Relaxed structures: Mg4ZnO5

In Mg4ZnO5, every Zn atom was replaced by Cu or Cd. Each began in the structure of Mg4ZnO5, and the atoms and the lattice relaxed within its symmetry.

Mg4CuO5 (I4/mmm), relaxed in PBEsol (Quantum ESPRESSO):
{"group": "I4/mmm", "cell": {"a": 2.975, "c": 21.051}, "sites": [["Cu", "2a", 0, 0, 0], ["Mg", "4e", 0, 0, 0.2001], ["Mg", "4e", 0, 0, 0.4016], ["O", "2b", 0, 0, 0.5], ["O", "4e", 0, 0, 0.1002], ["O", "4e", 0, 0, 0.3003]]}

Mg4CdO5 (I4/mmm), held on the lattice of Mg4ZnO5, relaxed in PBEsol (Quantum ESPRESSO):
{"group": "I4/mmm", "cell": {"a": 2.989, "c": 21.117}, "sites": [["Cd", "2a", 0, 0, 0], ["Mg", "4e", 0, 0, 0.2027], ["Mg", "4e", 0, 0, 0.3947], ["O", "2b", 0, 0, 0.5], ["O", "4e", 0, 0, 0.1079], ["O", "4e", 0, 0, 0.2981]]}
